Relaxed structures: CuGaO2

The amount of P in CuGaO2 was varied, by putting it in place of one Cu atom in cells of 28 and 16 atoms. In each cell the atoms and the lattice relaxed.

CuGaO2 (R-3m), relaxed in rev-vdW-DF2+U (VASP):
{"group": "R-3m", "cell": {"a": 2.993, "c": 17.205}, "sites": [["Cu", "3a", 0, 0, 0], ["Ga", "3b", 0, 0, 0.5], ["O", "6c", 0, 0, 0.1075]]}

CuGaO2 (R-3m), relaxed in N12 (VASP):
{"group": "R-3m", "cell": {"a": 2.969, "c": 17.08}, "sites": [["Cu", "3a", 0, 0, 0], ["Ga", "3b", 0, 0, 0.5], ["O", "6c", 0, 0, 0.1084]]}

CuGaO2 (R-3m), relaxed in r2SCAN+D3(BJ) (our DFT code):
{"group": "R-3m", "cell": {"a": 2.953, "c": 17.122}, "sites": [["Cu", "3a", 0, 0, 0], ["Ga", "3b", 0, 0, 0.5], ["O", "6c", 0, 0, 0.1078]]}

CuGaO2 (R-3m), relaxed in HISS (our DFT code):
{"group": "R-3m", "cell": {"a": 2.963, "c": 17.057}, "sites": [["Cu", "3a", 0, 0, 0], ["Ga", "3b", 0, 0, 0.5], ["O", "6c", 0, 0, 0.1083]]}

P substituting for Cu in CuGaO2 (R-3m), 14.3% P, spin-polarized, relaxed in r2SCAN (our DFT code):
{"group": "R-3", "cell": {"a": 7.818, "c": 17.331}, "sites": [["Cu", "18f", 0.0621, 0.5966, 0.3327], ["Ga", "3b", 0, 0, 0.5], ["Ga", "18f", 0.0477, 0.8088, 0.1702], ["O", "6c", 0, 0, 0.1126], ["O", "18f", 0.0495, 0.8071, 0.7734], ["O", "18f", 0.0511, 0.8108, 0.5584], ["P", "3a", 0, 0, 0]]}

P substituting for Cu in CuGaO2 (R-3m), 14.3% P, spin-polarized, relaxed in PBEsol (our DFT code) (doubtful):
{"group": "R-3", "cell": {"a": 7.82, "c": 17.286}, "sites": [["Cu", "18f", 0.0591, 0.594, 0.3326], ["Ga", "3b", 0, 0, 0.5], ["Ga", "18f", 0.0476, 0.8088, 0.1706], ["O", "6c", 0, 0, 0.1122], ["O", "18f", 0.0498, 0.807, 0.7728], ["O", "18f", 0.0518, 0.8112, 0.5589], ["P", "3a", 0, 0, 0]]}

P substituting for Cu in CuGaO2 (R-3m), 14.3% P, spin-polarized, relaxed in N12 (VASP):
{"group": "R-3", "cell": {"a": 7.816, "c": 17.245}, "sites": [["Cu", "18f", 0.054, 0.5905, 0.3327], ["Ga", "3b", 0, 0, 0.5], ["Ga", "18f", 0.0477, 0.8087, 0.1704], ["O", "6c", 0, 0, 0.1115], ["O", "18f", 0.0496, 0.8078, 0.7738], ["O", "18f", 0.0517, 0.811, 0.5581], ["P", "3a", 0, 0, 0]]}

P substituting for Cu in CuGaO2 (R-3m), 14.3% P, spin-polarized, relaxed in r2SCAN+D3(BJ) (our DFT code):
{"group": "R-3", "cell": {"a": 7.784, "c": 17.298}, "sites": [["Cu", "18f", 0.0629, 0.4657, 0.3327], ["Ga", "3b", 0, 0, 0.5], ["Ga", "18f", 0.0477, 0.2389, 0.1702], ["O", "6c", 0, 0, 0.1123], ["O", "18f", 0.0494, 0.2422, 0.7733], ["O", "18f", 0.051, 0.2401, 0.5586], ["P", "3a", 0, 0, 0]]}

P substituting for Cu in CuGaO2 (R-3m), 25% P, relaxed in r2SCAN (our DFT code):
{"group": "R-3m", "cell": {"a": 5.868, "c": 17.482}, "sites": [["Cu", "9e", 0, 0.5, 0], ["Ga", "3b", 0, 0, 0.5], ["Ga", "9d", 0, 0.5, 0.5], ["O", "6c", 0, 0, 0.11], ["O", "18h", 0.0001, 0.5, 0.1077], ["P", "3a", 0, 0, 0]]}

P substituting for Cu in CuGaO2 (R-3m), 25% P, relaxed in PBEsol (our DFT code):
{"group": "R-3m", "cell": {"a": 5.872, "c": 17.451}, "sites": [["Cu", "9e", 0, 0.5, 0], ["Ga", "3b", 0, 0, 0.5], ["Ga", "9d", 0, 0.5, 0.5], ["O", "6c", 0, 0, 0.1095], ["O", "18h", 0, 0.5, 0.1073], ["P", "3a", 0, 0, 0]]}

P substituting for Cu in CuGaO2 (R-3m), 25% P, relaxed in rev-vdW-DF2+U (VASP):
{"group": "R-3m", "cell": {"a": 5.927, "c": 17.539}, "sites": [["Cu", "9e", 0, 0.5, 0], ["Ga", "3b", 0, 0, 0.5], ["Ga", "9d", 0, 0.5, 0.5], ["O", "6c", 0, 0, 0.1093], ["O", "18h", 0.0003, 0.5002, 0.8926], ["P", "3a", 0, 0, 0]]}

P substituting for Cu in CuGaO2 (R-3m), 25% P, relaxed in N12 (VASP):
{"group": "R-3m", "cell": {"a": 5.869, "c": 17.377}, "sites": [["Cu", "9e", 0, 0.5, 0], ["Ga", "3b", 0, 0, 0.5], ["Ga", "9d", 0, 0.5, 0.5], ["O", "6c", 0, 0, 0.1091], ["O", "18h", 0.0006, 0.5003, 0.8918], ["P", "3a", 0, 0, 0]]}

P substituting for Cu in CuGaO2 (R-3m), 25% P, relaxed in r2SCAN+D3(BJ) (our DFT code):
{"group": "R-3m", "cell": {"a": 5.842, "c": 17.449}, "sites": [["Cu", "9e", 0, 0.5, 0], ["Ga", "3b", 0, 0, 0.5], ["Ga", "9d", 0, 0.5, 0.5], ["O", "6c", 0, 0, 0.1097], ["O", "18h", 0, 0.5, 0.1076], ["P", "3a", 0, 0, 0]]}
